Crystal record: CeLaH4 (R-3m)

The starting structure is that of CeH2 (Fm-3m), with half of the Ce replaced by La in one ordered arrangement.

The geometry is from PBEsol (VASP, 520 eV cutoff) under symmetry constraints. Single-point runs followed with LAK (VASP). Values from the machine-learned potential PET-OMat-S follow a separate relaxation.

Computing times, on virtual CPUs of a shared server
Method | k-points | One run
PBEsol (VASP) | 11×11×11 | 2.5 min on 6 CPUs
LAK (VASP) | 11×11×11 | 8.6 min on 6 CPUs
PET-OMat-S | n/a | under 1 s on 1 CPU
One run is the wall time to compute the 6-atom cell from scratch, at fixed geometry with those k-points, plus any analysis of its bands, orbitals and charges, which differs between methods.

The density of states is a broadened average over interpolated bands, and can be 20% or more from the value at the Fermi level itself. The orbitals' densities at the program's own Fermi level add up to more than the PBEsol density of states. Two such values in three are over 10% too low, and some by half. Bulk CeLaH4 was computed with parallel spins. At its relaxed geometry under PBEsol, one antiparallel start ends within 15 meV per magnetic atom, so the true order is left open.

The crystal is trigonal (R-3m). Its primitive cell in POSCAR format:
CeLaH4
1.0
-1.9373 3.3555 0
1.9373 3.3555 0
-1.9373 -1.1185 -6.3519
H La Ce
4 1 1
Direct
0.122 0.7559 0.6339
0.3724 0.2552 0.8829
0.6276 0.7448 0.1171
0.878 0.2441 0.3661
0.5 0 0.5
0 0 0

At 0 K, PET-OMat-S finds no imaginary vibration in a supercell of 48 atoms.

Property | Method and value
Formation energy (eV/atom) | PBEsol gives −0.590, PET-OMat-S gives −0.593
Bulk modulus (GPa) | PET-OMat-S gives 57
Density of states within 0.4 eV of E_F (states/eV per atom) | PBEsol gives 1.14, LAK gives 0.88